MoPdGe (P4/nmm)

This crystal was built from IrPdGe (P4/nmm; itself made from PdNiGe by substitution) by replacing Ir by Mo.

PBE: plane-wave DFT (VASP), gave the structure
PET-OMAD-S: machine-learned potential, relaxed for itself

Computing times, on virtual CPUs of a shared server
Method | k-points | One run
PBE (VASP) | 9×9×6 | 94 s on 1 CPU
rSCAN (VASP) | 9×9×6 | 2.3 min on 2 CPUs
PET-OMAD-S | n/a | under 1 s on 1 CPU
One run is the wall time to compute the 6-atom cell from scratch, at fixed geometry with those k-points, plus any analysis of its bands, orbitals and charges, which differs between methods.

A machine-learned potential finds that this structure, once disturbed, distorts and gains at least 36 meV per atom. The plasma energy is the unscreened one, from the bands' slopes on the Fermi surface, which was sampled on a fine grid of its own, and not on the k-mesh. It is not the plasmon's energy, which is shifted by transitions between bands. Among metals that have been measured, Drude fits to optical data mostly come within 10% of such values for simple and noble metals. They are up to about 40% lower for transition metals and their compounds, and lower still for strongly correlated ones. The mean over directions is a root mean square, and can be far from the value in any one direction: here the values in the basal plane and along c differ by a factor of up to 1.7. The product ρλ of resistivity and mean free path follows from the Fermi surface alone, which was sampled on a fine grid of its own, and not on the k-mesh. It assumes one mean free path λ for all electrons, and gives neither ρ nor λ by itself. The smaller it is, the less resistivity a thin film's or wire's surfaces add. As a guide to real films it is rough: among metals that have been measured, fits to resistivity against thickness match it for some, and are larger for most, at times tenfold. The mean over directions is a harmonic one, and can be far from the value in any one direction: here the values in the basal plane and along c differ by a factor of up to 2.4.

The crystal is tetragonal, P4/nmm (No. 129, origin choice 1), with a = 3.798 Å, c = 6.732 Å. Its sites are Ge 2c (1/2, 0, 0.304); Pd 2c (0, 1/2, 0.314); Mo 2a (0, 0, 0).

Property | Method and value
Formation energy (eV/atom) | PBE gives −0.099, PET-OMAD-S gives −0.169
Volume per atom (Å³) | PBE gives 16.18, PET-OMAD-S gives 15.44
Drude plasma energy (mean over directions), in eV | PBE gives 5.52
Resistivity times mean free path, ρλ (mean over directions), in 10⁻¹⁶ Ω m² | PBE gives 9.78

It has no band gap in PBE, and the states at the Fermi level are mainly Mo d and Pd d.

At 0 K, PBE finds no imaginary vibration at the zone centre, though PET-OMAD-S finds it unstable against strain.